Relaxed structures: La2WMoN6

A uniaxial stress strained La2WMoN6 along [010]. Positive strain is tensile. Indices refer to the conventional cell of the ordered crystal (Pmm2). On the tetragonal axes of the simpler crystal in which Mo and W aren't told apart, [010] is of the type <100>. The atoms and the rest of the lattice relaxed, so that the only stress is the imposed one.

La2WMoN6 (Pmm2), unstable to distortion according to a learned potential, relaxed in r2SCAN+rVV10 (VASP):
{"group": "Pmm2", "cell": {"a": 3.914, "b": 7.831, "c": 4.323}, "sites": [["La", "2h", 0.5, 0.25, 0.6733], ["Mo", "1b", 0, 0.5, 0.202], ["N", "1a", 0, 0, 0.7869], ["N", "1b", 0, 0.5, 0.7944], ["N", "1c", 0.5, 0, 0.2955], ["N", "1d", 0.5, 0.5, 0.3015], ["N", "2g", 0, 0.2498, 0.2983], ["W", "1a", 0, 0, 0.204]]}

La2WMoN6 (Pmm2), -2.4% uniaxial strain along [010], relaxed in PBE (VASP):
{"group": "Pmm2", "cell": {"a": 3.906, "b": 7.602, "c": 4.702}, "sites": [["La", "2h", 0.5, 0.2502, 0.6439], ["Mo", "1b", 0, 0.5, 0.1925], ["N", "1a", 0, 0, 0.8078], ["N", "1b", 0, 0.5, 0.8145], ["N", "1c", 0.5, 0, 0.2955], ["N", "1d", 0.5, 0.5, 0.3006], ["N", "2g", 0, 0.2499, 0.3176], ["W", "1a", 0, 0, 0.1933]]}

La2WMoN6 (Pmm2), -1.2% uniaxial strain along [010], relaxed in PBE (VASP):
{"group": "Pmm2", "cell": {"a": 3.898, "b": 7.696, "c": 4.647}, "sites": [["La", "2h", 0.5, 0.2501, 0.646], ["Mo", "1b", 0, 0.5, 0.1944], ["N", "1a", 0, 0, 0.8055], ["N", "1b", 0, 0.5, 0.8125], ["N", "1c", 0.5, 0, 0.2997], ["N", "1d", 0.5, 0.5, 0.3049], ["N", "2g", 0, 0.2498, 0.3116], ["W", "1a", 0, 0, 0.1952]]}

La2WMoN6 (Pmm2), +1.2% uniaxial strain along [010], relaxed in PBE (VASP):
{"group": "Pmm2", "cell": {"a": 3.891, "b": 7.883, "c": 4.515}, "sites": [["La", "2h", 0.5, 0.25, 0.6527], ["Mo", "1b", 0, 0.5, 0.1987], ["N", "1a", 0, 0, 0.7988], ["N", "1b", 0, 0.5, 0.8066], ["N", "1c", 0.5, 0, 0.3057], ["N", "1d", 0.5, 0.5, 0.3115], ["N", "2g", 0, 0.2496, 0.3004], ["W", "1a", 0, 0, 0.1998]]}

La2WMoN6 (Pmm2), +2.4% uniaxial strain along [010], relaxed in PBE (VASP) (doubtful):
{"group": "Pmm2", "cell": {"a": 3.893, "b": 7.976, "c": 4.437}, "sites": [["La", "2h", 0.5, 0.2499, 0.6577], ["Mo", "1b", 0, 0.5, 0.2013], ["N", "1a", 0, 0, 0.7943], ["N", "1b", 0, 0.5, 0.8025], ["N", "1c", 0.5, 0, 0.3071], ["N", "1d", 0.5, 0.5, 0.3134], ["N", "2g", 0, 0.2494, 0.2953], ["W", "1a", 0, 0, 0.2027]]}

La2WMoN6 (Pmm2), +2.4% uniaxial strain along [010], relaxed in r2SCAN+rVV10 (VASP):
{"group": "Pmm2", "cell": {"a": 3.899, "b": 8.018, "c": 4.236}, "sites": [["La", "2h", 0.5, 0.2497, 0.6795], ["Mo", "1b", 0, 0.5, 0.2056], ["N", "1a", 0, 0, 0.7818], ["N", "1b", 0, 0.5, 0.7901], ["N", "1c", 0.5, 0, 0.3005], ["N", "1d", 0.5, 0.5, 0.3071], ["N", "2g", 0, 0.2495, 0.2876], ["W", "1a", 0, 0, 0.208]]}

La2WMoN6 (Pmm2), +2.4% uniaxial strain along [010], other dimensions held, relaxed in PBE (VASP):
{"group": "Pmm2", "cell": {"a": 3.893, "b": 7.976, "c": 4.585}, "sites": [["La", "2h", 0.5, 0.2496, 0.6436], ["Mo", "1b", 0, 0.5, 0.1986], ["N", "1a", 0, 0, 0.8049], ["N", "1b", 0, 0.5, 0.8136], ["N", "1c", 0.5, 0, 0.3094], ["N", "1d", 0.5, 0.5, 0.3163], ["N", "2g", 0, 0.2492, 0.2993], ["W", "1a", 0, 0, 0.1988]]}
